Relaxed structures: InAl5P2As4

Hydrostatic pressure was applied to InAl5P2As4. The atoms and the lattice relaxed at each pressure.

InAl5P2As4 (P3m1), relaxed in HSE06 (VASP):
{"group": "P3m1", "cell": {"a": 4.011, "c": 19.702}, "sites": [["Al", "1a", 0, 0, 0.006], ["Al", "1b", "1/3", "2/3", 0.1633], ["Al", "1b", "1/3", "2/3", 0.6734], ["Al", "1c", "2/3", "1/3", 0.3208], ["Al", "1c", "2/3", "1/3", 0.8396], ["As", "1a", 0, 0, 0.3623], ["As", "1a", 0, 0, 0.8813], ["As", "1b", "1/3", "2/3", 0.5496], ["As", "1c", "2/3", "1/3", 0.7148], ["In", "1a", 0, 0, 0.4955], ["P", "1b", "1/3", "2/3", 0.0429], ["P", "1c", "2/3", "1/3", 0.2004]]}

InAl5P2As4 (P3m1), relaxed in PBEsol (GPAW):
{"group": "P3m1", "cell": {"a": 4.014, "c": 19.693}, "sites": [["Al", "1a", 0, 0, 0.0064], ["Al", "1b", "1/3", "2/3", 0.1636], ["Al", "1b", "1/3", "2/3", 0.6731], ["Al", "1c", "2/3", "1/3", 0.321], ["Al", "1c", "2/3", "1/3", 0.8396], ["As", "1a", 0, 0, 0.3625], ["As", "1a", 0, 0, 0.8815], ["As", "1b", "1/3", "2/3", 0.5491], ["As", "1c", "2/3", "1/3", 0.7147], ["In", "1a", 0, 0, 0.4953], ["P", "1b", "1/3", "2/3", 0.043], ["P", "1c", "2/3", "1/3", 0.2004]]}

InAl5P2As4 (P3m1), relaxed in LDA (VASP):
{"group": "P3m1", "cell": {"a": 3.987, "c": 19.561}, "sites": [["Al", "1a", 0, 0, 0.0062], ["Al", "1b", "1/3", "2/3", 0.1636], ["Al", "1b", "1/3", "2/3", 0.673], ["Al", "1c", "2/3", "1/3", 0.3212], ["Al", "1c", "2/3", "1/3", 0.8395], ["As", "1a", 0, 0, 0.3625], ["As", "1a", 0, 0, 0.8813], ["As", "1b", "1/3", "2/3", 0.5491], ["As", "1c", "2/3", "1/3", 0.7146], ["In", "1a", 0, 0, 0.4953], ["P", "1b", "1/3", "2/3", 0.043], ["P", "1c", "2/3", "1/3", 0.2005]]}

InAl5P2As4 (P3m1), relaxed in MS1 (VASP):
{"group": "P3m1", "cell": {"a": 4.027, "c": 19.786}, "sites": [["Al", "1a", 0, 0, 0.006], ["Al", "1b", "1/3", "2/3", 0.1634], ["Al", "1b", "1/3", "2/3", 0.6731], ["Al", "1c", "2/3", "1/3", 0.321], ["Al", "1c", "2/3", "1/3", 0.8394], ["As", "1a", 0, 0, 0.3624], ["As", "1a", 0, 0, 0.8812], ["As", "1b", "1/3", "2/3", 0.5495], ["As", "1c", "2/3", "1/3", 0.7146], ["In", "1a", 0, 0, 0.4958], ["P", "1b", "1/3", "2/3", 0.043], ["P", "1c", "2/3", "1/3", 0.2006]]}

InAl5P2As4 (P3m1), at 0.5 GPa, relaxed in HSE06 (VASP):
{"group": "P3m1", "cell": {"a": 4.002, "c": 19.661}, "sites": [["Al", "1a", 0, 0, 0.006], ["Al", "1b", "1/3", "2/3", 0.1633], ["Al", "1b", "1/3", "2/3", 0.6734], ["Al", "1c", "2/3", "1/3", 0.3208], ["Al", "1c", "2/3", "1/3", 0.8396], ["As", "1a", 0, 0, 0.3622], ["As", "1a", 0, 0, 0.8813], ["As", "1b", "1/3", "2/3", 0.5496], ["As", "1c", "2/3", "1/3", 0.7149], ["In", "1a", 0, 0, 0.4955], ["P", "1b", "1/3", "2/3", 0.0429], ["P", "1c", "2/3", "1/3", 0.2004]]}

InAl5P2As4 (P3m1), at 0.5 GPa, relaxed in PBEsol (GPAW):
{"group": "P3m1", "cell": {"a": 4.005, "c": 19.65}, "sites": [["Al", "1a", 0, 0, 0.0064], ["Al", "1b", "1/3", "2/3", 0.1636], ["Al", "1b", "1/3", "2/3", 0.6731], ["Al", "1c", "2/3", "1/3", 0.321], ["Al", "1c", "2/3", "1/3", 0.8396], ["As", "1a", 0, 0, 0.3624], ["As", "1a", 0, 0, 0.8815], ["As", "1b", "1/3", "2/3", 0.5491], ["As", "1c", "2/3", "1/3", 0.7147], ["In", "1a", 0, 0, 0.4952], ["P", "1b", "1/3", "2/3", 0.043], ["P", "1c", "2/3", "1/3", 0.2004]]}

InAl5P2As4 (P3m1), at 0.5 GPa, relaxed in r2SCAN (VASP):
{"group": "P3m1", "cell": {"a": 4.003, "c": 19.666}, "sites": [["Al", "1a", 0, 0, 0.006], ["Al", "1b", "1/3", "2/3", 0.1633], ["Al", "1b", "1/3", "2/3", 0.6735], ["Al", "1c", "2/3", "1/3", 0.3208], ["Al", "1c", "2/3", "1/3", 0.8396], ["As", "1a", 0, 0, 0.3621], ["As", "1a", 0, 0, 0.8813], ["As", "1b", "1/3", "2/3", 0.5499], ["As", "1c", "2/3", "1/3", 0.7149], ["In", "1a", 0, 0, 0.4954], ["P", "1b", "1/3", "2/3", 0.0429], ["P", "1c", "2/3", "1/3", 0.2004]]}

InAl5P2As4 (P3m1), at 0.5 GPa, relaxed in LDA (VASP):
{"group": "P3m1", "cell": {"a": 3.979, "c": 19.52}, "sites": [["Al", "1a", 0, 0, 0.0063], ["Al", "1b", "1/3", "2/3", 0.1636], ["Al", "1b", "1/3", "2/3", 0.6731], ["Al", "1c", "2/3", "1/3", 0.3212], ["Al", "1c", "2/3", "1/3", 0.8395], ["As", "1a", 0, 0, 0.3625], ["As", "1a", 0, 0, 0.8813], ["As", "1b", "1/3", "2/3", 0.5492], ["As", "1c", "2/3", "1/3", 0.7146], ["In", "1a", 0, 0, 0.4952], ["P", "1b", "1/3", "2/3", 0.0429], ["P", "1c", "2/3", "1/3", 0.2005]]}

InAl5P2As4 (P3m1), at 0.5 GPa, relaxed in MS1 (VASP):
{"group": "P3m1", "cell": {"a": 4.018, "c": 19.745}, "sites": [["Al", "1a", 0, 0, 0.006], ["Al", "1b", "1/3", "2/3", 0.1634], ["Al", "1b", "1/3", "2/3", 0.6732], ["Al", "1c", "2/3", "1/3", 0.321], ["Al", "1c", "2/3", "1/3", 0.8394], ["As", "1a", 0, 0, 0.3624], ["As", "1a", 0, 0, 0.8812], ["As", "1b", "1/3", "2/3", 0.5495], ["As", "1c", "2/3", "1/3", 0.7146], ["In", "1a", 0, 0, 0.4957], ["P", "1b", "1/3", "2/3", 0.043], ["P", "1c", "2/3", "1/3", 0.2006]]}

InAl5P2As4 (P3m1), at 1 GPa, relaxed in HSE06 (VASP):
{"group": "P3m1", "cell": {"a": 3.994, "c": 19.622}, "sites": [["Al", "1a", 0, 0, 0.0061], ["Al", "1b", "1/3", "2/3", 0.1633], ["Al", "1b", "1/3", "2/3", 0.6734], ["Al", "1c", "2/3", "1/3", 0.3208], ["Al", "1c", "2/3", "1/3", 0.8396], ["As", "1a", 0, 0, 0.3622], ["As", "1a", 0, 0, 0.8813], ["As", "1b", "1/3", "2/3", 0.5497], ["As", "1c", "2/3", "1/3", 0.7149], ["In", "1a", 0, 0, 0.4954], ["P", "1b", "1/3", "2/3", 0.0429], ["P", "1c", "2/3", "1/3", 0.2003]]}

InAl5P2As4 (P3m1), at 1 GPa, relaxed in PBEsol (GPAW):
{"group": "P3m1", "cell": {"a": 3.996, "c": 19.608}, "sites": [["Al", "1a", 0, 0, 0.0064], ["Al", "1b", "1/3", "2/3", 0.1636], ["Al", "1b", "1/3", "2/3", 0.6731], ["Al", "1c", "2/3", "1/3", 0.321], ["Al", "1c", "2/3", "1/3", 0.8397], ["As", "1a", 0, 0, 0.3624], ["As", "1a", 0, 0, 0.8815], ["As", "1b", "1/3", "2/3", 0.5492], ["As", "1c", "2/3", "1/3", 0.7147], ["In", "1a", 0, 0, 0.4951], ["P", "1b", "1/3", "2/3", 0.043], ["P", "1c", "2/3", "1/3", 0.2003]]}

InAl5P2As4 (P3m1), at 1 GPa, relaxed in r2SCAN (VASP):
{"group": "P3m1", "cell": {"a": 3.995, "c": 19.626}, "sites": [["Al", "1a", 0, 0, 0.006], ["Al", "1b", "1/3", "2/3", 0.1633], ["Al", "1b", "1/3", "2/3", 0.6735], ["Al", "1c", "2/3", "1/3", 0.3208], ["Al", "1c", "2/3", "1/3", 0.8396], ["As", "1a", 0, 0, 0.362], ["As", "1a", 0, 0, 0.8813], ["As", "1b", "1/3", "2/3", 0.5499], ["As", "1c", "2/3", "1/3", 0.7149], ["In", "1a", 0, 0, 0.4953], ["P", "1b", "1/3", "2/3", 0.0429], ["P", "1c", "2/3", "1/3", 0.2004]]}

InAl5P2As4 (P3m1), at 1 GPa, relaxed in LDA (VASP):
{"group": "P3m1", "cell": {"a": 3.97, "c": 19.48}, "sites": [["Al", "1a", 0, 0, 0.0063], ["Al", "1b", "1/3", "2/3", 0.1636], ["Al", "1b", "1/3", "2/3", 0.6731], ["Al", "1c", "2/3", "1/3", 0.3212], ["Al", "1c", "2/3", "1/3", 0.8396], ["As", "1a", 0, 0, 0.3625], ["As", "1a", 0, 0, 0.8814], ["As", "1b", "1/3", "2/3", 0.5492], ["As", "1c", "2/3", "1/3", 0.7147], ["In", "1a", 0, 0, 0.4951], ["P", "1b", "1/3", "2/3", 0.0429], ["P", "1c", "2/3", "1/3", 0.2004]]}

InAl5P2As4 (P3m1), at 1 GPa, relaxed in MS1 (VASP):
{"group": "P3m1", "cell": {"a": 4.01, "c": 19.704}, "sites": [["Al", "1a", 0, 0, 0.0061], ["Al", "1b", "1/3", "2/3", 0.1634], ["Al", "1b", "1/3", "2/3", 0.6732], ["Al", "1c", "2/3", "1/3", 0.321], ["Al", "1c", "2/3", "1/3", 0.8394], ["As", "1a", 0, 0, 0.3624], ["As", "1a", 0, 0, 0.8812], ["As", "1b", "1/3", "2/3", 0.5495], ["As", "1c", "2/3", "1/3", 0.7146], ["In", "1a", 0, 0, 0.4956], ["P", "1b", "1/3", "2/3", 0.043], ["P", "1c", "2/3", "1/3", 0.2006]]}

InAl5P2As4 (P3m1), at 1.5 GPa, relaxed in HSE06 (VASP):
{"group": "P3m1", "cell": {"a": 3.986, "c": 19.583}, "sites": [["Al", "1a", 0, 0, 0.0061], ["Al", "1b", "1/3", "2/3", 0.1633], ["Al", "1b", "1/3", "2/3", 0.6735], ["Al", "1c", "2/3", "1/3", 0.3208], ["Al", "1c", "2/3", "1/3", 0.8396], ["As", "1a", 0, 0, 0.3622], ["As", "1a", 0, 0, 0.8814], ["As", "1b", "1/3", "2/3", 0.5497], ["As", "1c", "2/3", "1/3", 0.7149], ["In", "1a", 0, 0, 0.4953], ["P", "1b", "1/3", "2/3", 0.0429], ["P", "1c", "2/3", "1/3", 0.2003]]}

InAl5P2As4 (P3m1), at 1.5 GPa, relaxed in PBEsol (GPAW):
{"group": "P3m1", "cell": {"a": 3.987, "c": 19.568}, "sites": [["Al", "1a", 0, 0, 0.0065], ["Al", "1b", "1/3", "2/3", 0.1636], ["Al", "1b", "1/3", "2/3", 0.6732], ["Al", "1c", "2/3", "1/3", 0.3209], ["Al", "1c", "2/3", "1/3", 0.8397], ["As", "1a", 0, 0, 0.3624], ["As", "1a", 0, 0, 0.8815], ["As", "1b", "1/3", "2/3", 0.5492], ["As", "1c", "2/3", "1/3", 0.7148], ["In", "1a", 0, 0, 0.4951], ["P", "1b", "1/3", "2/3", 0.0429], ["P", "1c", "2/3", "1/3", 0.2003]]}

InAl5P2As4 (P3m1), at 1.5 GPa, relaxed in r2SCAN (VASP):
{"group": "P3m1", "cell": {"a": 3.987, "c": 19.588}, "sites": [["Al", "1a", 0, 0, 0.006], ["Al", "1b", "1/3", "2/3", 0.1633], ["Al", "1b", "1/3", "2/3", 0.6735], ["Al", "1c", "2/3", "1/3", 0.3208], ["Al", "1c", "2/3", "1/3", 0.8396], ["As", "1a", 0, 0, 0.362], ["As", "1a", 0, 0, 0.8813], ["As", "1b", "1/3", "2/3", 0.55], ["As", "1c", "2/3", "1/3", 0.715], ["In", "1a", 0, 0, 0.4952], ["P", "1b", "1/3", "2/3", 0.0429], ["P", "1c", "2/3", "1/3", 0.2003]]}

InAl5P2As4 (P3m1), at 1.5 GPa, relaxed in LDA (VASP):
{"group": "P3m1", "cell": {"a": 3.962, "c": 19.442}, "sites": [["Al", "1a", 0, 0, 0.0063], ["Al", "1b", "1/3", "2/3", 0.1636], ["Al", "1b", "1/3", "2/3", 0.6732], ["Al", "1c", "2/3", "1/3", 0.3211], ["Al", "1c", "2/3", "1/3", 0.8396], ["As", "1a", 0, 0, 0.3624], ["As", "1a", 0, 0, 0.8814], ["As", "1b", "1/3", "2/3", 0.5493], ["As", "1c", "2/3", "1/3", 0.7147], ["In", "1a", 0, 0, 0.4951], ["P", "1b", "1/3", "2/3", 0.0429], ["P", "1c", "2/3", "1/3", 0.2004]]}

InAl5P2As4 (P3m1), at 1.5 GPa, relaxed in MS1 (VASP):
{"group": "P3m1", "cell": {"a": 4.001, "c": 19.664}, "sites": [["Al", "1a", 0, 0, 0.0061], ["Al", "1b", "1/3", "2/3", 0.1634], ["Al", "1b", "1/3", "2/3", 0.6732], ["Al", "1c", "2/3", "1/3", 0.321], ["Al", "1c", "2/3", "1/3", 0.8394], ["As", "1a", 0, 0, 0.3623], ["As", "1a", 0, 0, 0.8813], ["As", "1b", "1/3", "2/3", 0.5495], ["As", "1c", "2/3", "1/3", 0.7147], ["In", "1a", 0, 0, 0.4955], ["P", "1b", "1/3", "2/3", 0.043], ["P", "1c", "2/3", "1/3", 0.2006]]}

InAl5P2As4 (P3m1), at 2 GPa, relaxed in HSE06 (VASP):
{"group": "P3m1", "cell": {"a": 3.978, "c": 19.546}, "sites": [["Al", "1a", 0, 0, 0.0061], ["Al", "1b", "1/3", "2/3", 0.1633], ["Al", "1b", "1/3", "2/3", 0.6735], ["Al", "1c", "2/3", "1/3", 0.3208], ["Al", "1c", "2/3", "1/3", 0.8397], ["As", "1a", 0, 0, 0.3622], ["As", "1a", 0, 0, 0.8814], ["As", "1b", "1/3", "2/3", 0.5498], ["As", "1c", "2/3", "1/3", 0.715], ["In", "1a", 0, 0, 0.4953], ["P", "1b", "1/3", "2/3", 0.0428], ["P", "1c", "2/3", "1/3", 0.2003]]}

InAl5P2As4 (P3m1), at 2 GPa, relaxed in PBEsol (GPAW):
{"group": "P3m1", "cell": {"a": 3.979, "c": 19.528}, "sites": [["Al", "1a", 0, 0, 0.0065], ["Al", "1b", "1/3", "2/3", 0.1636], ["Al", "1b", "1/3", "2/3", 0.6732], ["Al", "1c", "2/3", "1/3", 0.3209], ["Al", "1c", "2/3", "1/3", 0.8397], ["As", "1a", 0, 0, 0.3623], ["As", "1a", 0, 0, 0.8816], ["As", "1b", "1/3", "2/3", 0.5493], ["As", "1c", "2/3", "1/3", 0.7148], ["In", "1a", 0, 0, 0.495], ["P", "1b", "1/3", "2/3", 0.0429], ["P", "1c", "2/3", "1/3", 0.2002]]}

InAl5P2As4 (P3m1), at 2 GPa, relaxed in r2SCAN (VASP):
{"group": "P3m1", "cell": {"a": 3.979, "c": 19.55}, "sites": [["Al", "1a", 0, 0, 0.006], ["Al", "1b", "1/3", "2/3", 0.1633], ["Al", "1b", "1/3", "2/3", 0.6736], ["Al", "1c", "2/3", "1/3", 0.3208], ["Al", "1c", "2/3", "1/3", 0.8396], ["As", "1a", 0, 0, 0.362], ["As", "1a", 0, 0, 0.8814], ["As", "1b", "1/3", "2/3", 0.55], ["As", "1c", "2/3", "1/3", 0.715], ["In", "1a", 0, 0, 0.4952], ["P", "1b", "1/3", "2/3", 0.0428], ["P", "1c", "2/3", "1/3", 0.2003]]}

InAl5P2As4 (P3m1), at 2 GPa, relaxed in LDA (VASP):
{"group": "P3m1", "cell": {"a": 3.954, "c": 19.404}, "sites": [["Al", "1a", 0, 0, 0.0063], ["Al", "1b", "1/3", "2/3", 0.1636], ["Al", "1b", "1/3", "2/3", 0.6732], ["Al", "1c", "2/3", "1/3", 0.3211], ["Al", "1c", "2/3", "1/3", 0.8396], ["As", "1a", 0, 0, 0.3624], ["As", "1a", 0, 0, 0.8814], ["As", "1b", "1/3", "2/3", 0.5493], ["As", "1c", "2/3", "1/3", 0.7147], ["In", "1a", 0, 0, 0.495], ["P", "1b", "1/3", "2/3", 0.0429], ["P", "1c", "2/3", "1/3", 0.2003]]}

InAl5P2As4 (P3m1), at 2 GPa, relaxed in MS1 (VASP):
{"group": "P3m1", "cell": {"a": 3.993, "c": 19.626}, "sites": [["Al", "1a", 0, 0, 0.0062], ["Al", "1b", "1/3", "2/3", 0.1635], ["Al", "1b", "1/3", "2/3", 0.6732], ["Al", "1c", "2/3", "1/3", 0.321], ["Al", "1c", "2/3", "1/3", 0.8395], ["As", "1a", 0, 0, 0.3623], ["As", "1a", 0, 0, 0.8813], ["As", "1b", "1/3", "2/3", 0.5495], ["As", "1c", "2/3", "1/3", 0.7147], ["In", "1a", 0, 0, 0.4953], ["P", "1b", "1/3", "2/3", 0.0431], ["P", "1c", "2/3", "1/3", 0.2006]]}
